Relaxed structures: ZrTaC2

The Zr and Ta atoms of ZrTaC2 were arranged in different patterns on the sites that they share. All patterns used one cell of 12 atoms with 6 of these sites, and the atoms and the lattice relaxed.

ZrTaC2 (P3m1), relaxed in PBEsol (VASP):
{"group": "P3m1", "cell": {"a": 3.214, "c": 15.799}, "sites": [["C", "1a", 0, 0, 0.2707], ["C", "1a", 0, 0, 0.7634], ["C", "1b", "1/3", "2/3", 0.4291], ["C", "1b", "1/3", "2/3", 0.9212], ["C", "1c", "2/3", "1/3", 0.096], ["C", "1c", "2/3", "1/3", 0.5876], ["Ta", "1a", 0, 0, 0.5091], ["Ta", "1c", "2/3", "1/3", 0.3494], ["Ta", "1c", "2/3", "1/3", 0.8423], ["Zr", "1a", 0, 0, 0.0096], ["Zr", "1b", "1/3", "2/3", 0.1817], ["Zr", "1b", "1/3", "2/3", 0.6756]]}
